Relaxed structures: In4AlP5

A uniaxial stress strained In4AlP5 along [010]. Positive strain is tensile. Indices refer to the conventional cell of the ordered crystal (Cm). On the cubic axes of the simpler crystal in which Al and In aren't told apart, [010] is of the type <110>. The atoms and the rest of the lattice relaxed, so that the only stress is the imposed one.

In4AlP5 (Cm), -0.75% uniaxial strain along [010], relaxed in PBEsol (VASP):
{"group": "Cm", "cell": {"a": 13.589, "b": 4.068, "c": 10.045, "beta": 119.32}, "sites": [["Al", "2a", 0.2996, 0.5, 0.2004], ["In", "2a", 0.004, 0, 0.0035], ["In", "2a", 0.0964, 0.5, 0.3971], ["In", "2a", 0.2037, 0, 0.8096], ["In", "2a", 0.3977, 0, 0.5917], ["P", "2a", 0.102, 0.5, 0.6532], ["P", "2a", 0.2107, 0, 0.0681], ["P", "2a", 0.2955, 0.5, 0.4335], ["P", "2a", 0.4022, 0, 0.847], ["P", "2a", 0.4881, 0.5, 0.2459]]}

In4AlP5 (Cm), -1.5% uniaxial strain along [010], relaxed in PBEsol (VASP):
{"group": "Cm", "cell": {"a": 13.601, "b": 4.037, "c": 10.06, "beta": 119.13}, "sites": [["Al", "2a", 0.2998, 0.5, 0.2007], ["In", "2a", 0.0042, 0, 0.004], ["In", "2a", 0.0968, 0.5, 0.3976], ["In", "2a", 0.204, 0, 0.8099], ["In", "2a", 0.398, 0, 0.5922], ["P", "2a", 0.1017, 0.5, 0.6527], ["P", "2a", 0.2103, 0, 0.0676], ["P", "2a", 0.2954, 0.5, 0.4332], ["P", "2a", 0.402, 0, 0.8466], ["P", "2a", 0.4879, 0.5, 0.2456]]}

In4AlP5 (Cm), -2.25% uniaxial strain along [010], relaxed in PBEsol (VASP):
{"group": "Cm", "cell": {"a": 13.613, "b": 4.006, "c": 10.075, "beta": 118.95}, "sites": [["Al", "2a", 0.2999, 0.5, 0.2009], ["In", "2a", 0.0044, 0, 0.0044], ["In", "2a", 0.0971, 0.5, 0.398], ["In", "2a", 0.2043, 0, 0.8103], ["In", "2a", 0.3983, 0, 0.5926], ["P", "2a", 0.1015, 0.5, 0.6523], ["P", "2a", 0.21, 0, 0.0671], ["P", "2a", 0.2952, 0.5, 0.4329], ["P", "2a", 0.4017, 0, 0.8462], ["P", "2a", 0.4877, 0.5, 0.2452]]}

In4AlP5 (Cm), -2.25% uniaxial strain along [010], other dimensions held, relaxed in PBEsol (VASP):
{"group": "Cm", "cell": {"a": 13.578, "b": 4.006, "c": 10.031, "beta": 119.51}, "sites": [["Al", "2a", 0.2999, 0.5, 0.2008], ["In", "2a", 0.0046, 0, 0.0045], ["In", "2a", 0.0971, 0.5, 0.398], ["In", "2a", 0.2044, 0, 0.8106], ["In", "2a", 0.3982, 0, 0.5924], ["P", "2a", 0.1016, 0.5, 0.6525], ["P", "2a", 0.2102, 0, 0.0674], ["P", "2a", 0.2949, 0.5, 0.4326], ["P", "2a", 0.4017, 0, 0.8461], ["P", "2a", 0.4875, 0.5, 0.245]]}
